Monoclinic TaNbWAg3 from first principles

TaNbWAg3 was derived from TaNbWRu3 (Pm; itself made from NbRu by substitution) by replacing Ru by Ag.

Structure relaxed by r2SCAN in our DFT code. Relaxed separately: PBEsol (our DFT code).

Computing times, on virtual CPUs of a shared AMD EPYC server
Method | k-points | One run
r2SCAN (our DFT code) | 9×13×6 | 3.3 min on 1 CPU
PBEsol (our DFT code) | 9×13×6 | 2.2 min on 1 CPU
LAK (VASP) | 9×13×6 | not given
HSE06 (our DFT code) | 7×11×5 | 2 min on 6 CPUs
HSE12 (our DFT code) | 7×11×5 | 3.2 min on 6 CPUs
One run is the wall time to compute the 6-atom cell from scratch, at fixed geometry with those k-points, plus any analysis of its bands, orbitals and charges, which differs between methods.

The cell's proportions changed by 50% as it relaxed. The plasma energy is the unscreened one, from the bands' slopes on the Fermi surface, which was sampled on a fine grid of its own, and not on the k-mesh. It is not the plasmon's energy, which is shifted by transitions between bands. Among metals that have been measured, Drude fits to optical data mostly come within 10% of such values for simple and noble metals. They are up to about 40% lower for transition metals and their compounds, and lower still for strongly correlated ones. The mean over directions is a root mean square. Spin-orbit coupling can matter with Ta and W: in tests on metals with 5d elements, it lowered the plasma energy by 5% typically and 17% at most. The product ρλ of resistivity and mean free path follows from the Fermi surface alone, which was sampled on a fine grid of its own, and not on the k-mesh. It assumes one mean free path λ for all electrons, and gives neither ρ nor λ by itself. The smaller it is, the less resistivity a thin film's or wire's surfaces add. As a guide to real films it is rough: among metals that have been measured, fits to resistivity against thickness match it for some, and are larger for most, at times tenfold. The mean over directions is a harmonic one. Spin-orbit coupling can matter with Ta and W: in tests on W and Pt, it raised ρλ by 10 to 25%.

The crystal is monoclinic (Pm). Its primitive cell in extended XYZ format, in Å:
6
Lattice="5.21 0 0.9751 0 2.7257 0 -0.2668 0 7.0974" pbc="T T T"
Nb 3.487 0 2.997
Ag 2.33 1.363 7.576
Ag 0.838 1.363 2.552
Ag 4.113 1.363 5.531
Ta 1.466 0 5.068
W 5.2 0 0.98

Property | Method and value
Formation energy (eV/atom) | r2SCAN gives 0.484, PBEsol gives 0.399
Volume per atom (Å³) | r2SCAN gives 16.92, PBEsol gives 16.51
Drude plasma energy (mean over directions), in eV | r2SCAN gives 5.85, PBEsol gives 6.15
Resistivity times mean free path, ρλ (mean over directions), in 10⁻¹⁶ Ω m² | r2SCAN gives 8.08, PBEsol gives 7.50

It has no band gap in r2SCAN, and the states at the Fermi level are mainly Nb d, Ta d and W d. It has none in HSE06 or HSE12 either.

At 0 K, PBEsol finds an imaginary vibration in a supercell of 120 atoms, which may only come from too few k-points. In r2SCAN it is unstable against its elements.